Computed properties of Mn5Pt (P-62m)

This crystal was derived from Mn5Ni (P-62m) by replacing Ni by Pt.

Method
The geometry is from r2SCAN (our DFT code, 500 eV cutoff) under symmetry constraints. Values from the hybrid HSE06 (our DFT code) and PBEsol (our DFT code) follow a separate relaxation.

Computing times, on virtual CPUs of a shared AMD EPYC server
Method | k-points | One run
r2SCAN (our DFT code) | 10×10×9 | 52 s on 1 CPU
PBEsol (our DFT code) | 10×10×9 | 34 s on 1 CPU
TPSS (VASP) | 10×10×9 | not given
OFR2 (VASP) | 10×10×9 | not given
HSE06 (our DFT code) | 8×8×7 | 42 s on 4 CPUs
RPA@r2SCAN (VASP) | n/a | not given
One run is the wall time to compute the 6-atom cell from scratch, at fixed geometry with those k-points, plus any analysis of its bands, orbitals and charges, which differs between methods. The RPA's time for a cell covers about twenty starts of its program, on the primitive cell and several k-meshes, which count as one run.

The properties listed below are for a state with no moment on Mn. The formation energy's elemental references include antiferromagnetic fcc Mn. HSE06 tends to make a metal's bands too wide and its moments too large, so a GGA is often nearer to measurement. The density of states is a broadened average over interpolated bands, and can be 20% or more from the value at the Fermi level itself.

Properties
Formation energy (eV/atom): PBEsol gives −0.100
Volume per atom (Å³): r2SCAN gives 11.20, HSE06 gives 10.96, PBEsol gives 11.09
Bulk modulus (GPa): r2SCAN gives 308, PBEsol gives 312
Density of states at E_F (states/eV per atom): r2SCAN gives 1.20, HSE06 gives 0.85, PBEsol gives 1.22
Shear modulus (GPa): r2SCAN gives 132, PBEsol gives 153
Debye temperature from elasticity (K): r2SCAN gives 503, PBEsol gives 538

It has no band gap in r2SCAN, and the states at the Fermi level are mainly Mn d. It has none in HSE06 either. The machine-learned potential SevenNet-l3i5 disagrees on the shear modulus, giving 74 GPa.

Stability
At 0 K, PBEsol finds no imaginary vibration at the zone centre, though HSE06 finds it unstable against strain. The RPA's numerical error is about 5 meV per atom in a crystal with a clear gap and 15 in one without, or at times three times that, so it doesn't resolve smaller differences. Its formation energies count from magnetic elements whose own energies can be 0.1 to 0.2 eV per atom off. In RPA@r2SCAN (VASP), at the r2SCAN geometry, this crystal's formation energy from the elements is −0.097 eV/atom.

Structure
data_Mn5Pt
_symmetry_space_group_name_H-M 'P-62m'
_symmetry_Int_Tables_number 189
_cell_length_a 4.411
_cell_length_b 4.411
_cell_length_c 3.99
_cell_angle_alpha 90
_cell_angle_beta 90
_cell_angle_gamma 120
loop_
_atom_site_label
_atom_site_fract_x
_atom_site_fract_y
_atom_site_fract_z
Mn1 0.3333 0.6667 0
Mn2 0 0.3492 0.5
Pt1 0 0 0